Relaxed structures: Ga2ScAlO6

The Al and Ga atoms of Ga2ScAlO6 were arranged in different patterns on the sites that they share. All patterns used one cell of 20 atoms with 6 of these sites, and the atoms and the lattice relaxed.

Ga2ScAlO6 (R3), R3 order with 75% unlike pairs, relaxed in PBEsol (Quantum ESPRESSO):
{"group": "R3", "cell": {"a": 5.019, "c": 13.532}, "sites": [["Al", "3a", 0, 0, 0.9006], ["Ga", "3a", 0, 0, 0.3935], ["Ga", "3a", 0, 0, 0.6034], ["O", "9b", 0.0071, 0.7017, 0.9956], ["O", "9b", 0.0157, 0.3827, 0.1676], ["Sc", "3a", 0, 0, 0.1129]]}

Ga2ScAlO6 (R3), R3 order with 100% unlike pairs, relaxed in PBEsol (Quantum ESPRESSO):
{"group": "R3", "cell": {"a": 5.023, "c": 13.593}, "sites": [["Al", "3a", 0, 0, 0.5986], ["Ga", "3a", 0, 0, 0.3899], ["Ga", "3a", 0, 0, 0.8971], ["O", "9b", 0.0135, 0.2987, 0.504], ["O", "9b", 0.0233, 0.6778, 0.6648], ["Sc", "3a", 0, 0, 0.1078]]}

Ga2ScAlO6 (R3), R3 order with 88% unlike pairs, relaxed in PBEsol (Quantum ESPRESSO):
{"group": "R3", "cell": {"a": 5.021, "c": 27.156}, "sites": [["Al", "3a", 0, 0, 0.0503], ["Al", "3a", 0, 0, 0.2002], ["Ga", "3a", 0, 0, 0.3045], ["Ga", "3a", 0, 0, 0.5504], ["Ga", "3a", 0, 0, 0.6993], ["Ga", "3a", 0, 0, 0.804], ["O", "9b", 0.0044, 0.3046, 0.0019], ["O", "9b", 0.0166, 0.6374, 0.4157], ["O", "9b", 0.0181, 0.718, 0.2485], ["O", "9b", 0.0226, 0.3472, 0.1679], ["Sc", "3a", 0, 0, 0.4451], ["Sc", "3a", 0, 0, 0.9445]]}

Ga2ScAlO6 (R3), R3 order with 12% unlike pairs, relaxed in PBEsol (Quantum ESPRESSO):
{"group": "R3", "cell": {"a": 5.018, "c": 27.19}, "sites": [["Al", "3a", 0, 0, 0.299], ["Al", "3a", 0, 0, 0.9503], ["Ga", "3a", 0, 0, 0.1968], ["Ga", "3a", 0, 0, 0.4489], ["Ga", "3a", 0, 0, 0.6948], ["Ga", "3a", 0, 0, 0.8016], ["O", "9b", 0.0061, 0.3126, 0.9971], ["O", "9b", 0.0268, 0.3584, 0.1665], ["O", "9b", 0.0467, 0.6851, 0.4168], ["O", "9b", 0.051, 0.6959, 0.9189], ["Sc", "3a", 0, 0, 0.0538], ["Sc", "3a", 0, 0, 0.5566]]}
